Computed properties of CaMg5La2 (I4/mmm)

The starting structure is a calculated one from the Alexandria database (agm003479894).

How was it computed?
The geometry is from r2SCAN (our DFT code, 500 eV cutoff) under symmetry constraints. Single-point runs followed with the hybrid HSE06 (our DFT code). Values from PBEsol (our DFT code) and the machine-learned potential PET-OMAD-S follow a separate relaxation.

Computing times, on virtual CPUs of a shared AMD EPYC server
Method | k-points | One run
r2SCAN (our DFT code) | 8×8×8 | 72 s on 1 CPU
r2SCAN (VASP) | 8×8×8 | not given
PBEsol (our DFT code) | 8×8×8 | 50 s on 1 CPU
r2SCAN+SOC (our DFT code) | 8×8×8 | 2.4 min on 2 CPUs
mTASK (VASP) | 8×8×8 | not given
HSE06 (our DFT code) | 8×8×8 | 39 s on 16 CPUs
HSE12 (our DFT code) | 8×8×8 | 51 s on 16 CPUs
PET-OMAD-S | n/a | under 1 s on 1 CPU
One run is the wall time to compute the 8-atom cell from scratch, at fixed geometry with those k-points, plus any analysis of its bands, orbitals and charges, which differs between methods.

HSE06 tends to make a metal's bands too wide and its moments too large, so a GGA is often nearer to measurement. The density of states is a broadened average over interpolated bands, and can be 20% or more from the value at the Fermi level itself.

Where are the atoms?
{"space_group": "I4/mmm (No. 139)", "abc_angstrom": [5.136, 5.136, 17.497], "angles": [90, 90, 90], "sites": [["Mg", "2b", 0, 0, 0.5], ["Mg", "8g", 0, 0.5, 0.1142], ["Ca", "2a", 0, 0, 0], ["La", "4e", 0, 0, 0.2603]]}

What does the calculation predict?
Property | r2SCAN | HSE06 | PBEsol | PET-OMAD-S
Formation energy (eV/atom) | −0.077 | n/a | −0.062 | −0.105
Volume per atom (Å³) | 28.85 | n/a | 27.73 | 27.58
Bulk modulus (GPa) | n/a | n/a | 32 | 32
Density of states at E_F (states/eV per atom) | 0.74 | 0.59 | 0.80 | n/a
Shear modulus (GPa) | n/a | n/a | 16 | 16
Debye temperature from elasticity (K) | n/a | n/a | 245 | 238
Highest phonon at Γ (cm⁻¹) | n/a | n/a | 223 | 225

It has no band gap in r2SCAN. It has none in HSE06 or HSE12 either.

What is known of its stability?
At 0 K, PBEsol finds no imaginary vibration at the zone centre.